Computed properties of TiZnTe4 (P2/m)

This crystal was derived from TiNiTe4 (P2/m; itself made from NiTe2 by substitution) by replacing Ni by Fe, then replacing Fe by Zn.

Method
We optimised the atoms and lattice with plane-wave rVV10 in the DFT code, keeping the symmetry. We then ran r2SCAN+rVV10 on the result.

Computing times, on virtual CPUs of a shared Intel Xeon (Granite Rapids) server
Method | k-points | One run
rVV10 | 5×5×5 | 2 min on 2 CPUs
r2SCAN+rVV10 | 5×5×5 | 3.1 min on 2 CPUs
HSE03 | 3×3×3 | 6.8 min on 4 CPUs
One run is the wall time to compute the 12-atom cell from scratch, at fixed geometry with those k-points, plus any analysis of its bands, orbitals and charges, which differs between methods.

The cell's proportions changed by 31% as it relaxed. The density of states is a broadened average over interpolated bands, and can be 20% or more from the value at the Fermi level itself. The geometry comes from the rVV10 functional, which tends to make lattice constants too large, by up to about 3%.

Structure
data_TiZnTe4
_symmetry_space_group_name_H-M 'P2/m'
_symmetry_Int_Tables_number 10
_cell_length_a 5.922
_cell_length_b 3.944
_cell_length_c 7.609
_cell_angle_alpha 90
_cell_angle_beta 96.47
_cell_angle_gamma 90
loop_
_atom_site_label
_atom_site_fract_x
_atom_site_fract_y
_atom_site_fract_z
Ti1 0 0.5 0.5
Zn1 0 0 0
Te1 0.7719 0.5 0.1658
Te2 0.2879 0 0.3771

Properties
Method | Formation energy (eV/atom) | Volume per atom (Å³) | Density of states within 0.4 eV of E_F (states/eV per atom)
rVV10 | −0.312 | 29.44 | 0.52
r2SCAN+rVV10 | n/a | n/a | 0.44

It has no band gap in rVV10, and the states at the Fermi level are mainly Te p and Ti d.